Relaxed structures: Sr2PdTeO6

In Sr2PdTeO6, every Pd atom was replaced by Mg or Pt. Each began in the structure of Sr2PdTeO6, and the atoms and the lattice relaxed within its symmetry.

Sr2PdTeO6 (C2/m), relaxed in PBEsol (our DFT code):
{"group": "C2/m", "cell": {"a": 10.762, "b": 5.388, "c": 5.009, "beta": 109.49}, "sites": [["O", "4i", 0.175, 0.5, 0.7693], ["O", "8j", 0.0736, 0.2475, 0.3098], ["Pd", "2a", 0, 0, 0], ["Sr", "4i", 0.2311, 0, 0.7156], ["Te", "2d", 0, 0.5, 0.5]]}

Sr2PdTeO6 (C2/m), relaxed in LDA (VASP):
{"group": "C2/m", "cell": {"a": 10.654, "b": 5.345, "c": 4.934, "beta": 108.7}, "sites": [["O", "4i", 0.1755, 0.5, 0.7674], ["O", "8j", 0.0742, 0.247, 0.3076], ["Pd", "2a", 0, 0, 0], ["Sr", "4i", 0.2296, 0, 0.7156], ["Te", "2d", 0, 0.5, 0.5]]}

Sr2MgTeO6 (C2/m), relaxed in r2SCAN (our DFT code):
{"group": "C2/m", "cell": {"a": 9.693, "b": 5.597, "c": 5.63, "beta": 125.42}, "sites": [["Mg", "2a", 0, 0, 0], ["O", "4i", 0.2406, 0.5, 0.7867], ["O", "8j", 0.024, 0.2584, 0.2842], ["Sr", "4i", 0.2499, 0, 0.7481], ["Te", "2d", 0, 0.5, 0.5]]}

Sr2MgTeO6 (C2/m), relaxed in LDA (VASP):
{"group": "C2/m", "cell": {"a": 9.587, "b": 5.531, "c": 5.582, "beta": 125.48}, "sites": [["Mg", "2a", 0, 0, 0], ["O", "4i", 0.2425, 0.5, 0.7962], ["O", "8j", 0.0284, 0.2562, 0.287], ["Sr", "4i", 0.2499, 0.5, 0.2527], ["Te", "2d", 0, 0.5, 0.5]]}

Sr2PtTeO6 (C2/m), relaxed in r2SCAN (our DFT code):
{"group": "C2/m", "cell": {"a": 10.858, "b": 5.39, "c": 5.001, "beta": 108.31}, "sites": [["O", "4i", 0.1692, 0.5, 0.7673], ["O", "8j", 0.0744, 0.2481, 0.3112], ["Pt", "2a", 0, 0, 0], ["Sr", "4i", 0.2299, 0, 0.7189], ["Te", "2d", 0, 0.5, 0.5]]}

Sr2PtTeO6 (C2/m), relaxed in PBEsol (our DFT code):
{"group": "C2/m", "cell": {"a": 10.842, "b": 5.38, "c": 4.971, "beta": 108.23}, "sites": [["O", "4i", 0.1713, 0.5, 0.7672], ["O", "8j", 0.0761, 0.2462, 0.3094], ["Pt", "2a", 0, 0, 0], ["Sr", "4i", 0.2301, 0, 0.7188], ["Te", "2d", 0, 0.5, 0.5]]}

Sr2PtTeO6 (C2/m), relaxed in LDA (VASP):
{"group": "C2/m", "cell": {"a": 10.735, "b": 5.342, "c": 4.915, "beta": 107.67}, "sites": [["O", "4i", 0.1719, 0.5, 0.7664], ["O", "8j", 0.0768, 0.2461, 0.3086], ["Pt", "2a", 0, 0, 0], ["Sr", "4i", 0.2291, 0, 0.7189], ["Te", "2d", 0, 0.5, 0.5]]}

Sr2MgTeO6 (C2/m), held on the lattice of Sr2PdTeO6, relaxed in r2SCAN (our DFT code):
{"group": "C2/m", "cell": {"a": 10.762, "b": 5.406, "c": 5.05, "beta": 109.74}, "sites": [["Mg", "2a", 0, 0, 0], ["O", "4i", 0.1801, 0.5, 0.7713], ["O", "8j", 0.062, 0.249, 0.3045], ["Sr", "4i", 0.2349, 0, 0.7019], ["Te", "2d", 0, 0.5, 0.5]]}

Sr2MgTeO6 (C2/m), held on the lattice of Sr2PdTeO6, relaxed in PBEsol (our DFT code):
{"group": "C2/m", "cell": {"a": 10.762, "b": 5.388, "c": 5.009, "beta": 109.49}, "sites": [["Mg", "2a", 0, 0, 0], ["O", "4i", 0.1798, 0.5, 0.7761], ["O", "8j", 0.0654, 0.248, 0.3062], ["Sr", "4i", 0.2357, 0, 0.7014], ["Te", "2d", 0, 0.5, 0.5]]}

Sr2MgTeO6 (C2/m), held on the lattice of Sr2PdTeO6, relaxed in LDA (VASP):
{"group": "C2/m", "cell": {"a": 10.655, "b": 5.345, "c": 4.935, "beta": 108.71}, "sites": [["Mg", "2a", 0, 0, 0], ["O", "4i", 0.1799, 0.5, 0.774], ["O", "8j", 0.0661, 0.247, 0.3041], ["Sr", "4i", 0.2341, 0, 0.7009], ["Te", "2d", 0, 0.5, 0.5]]}
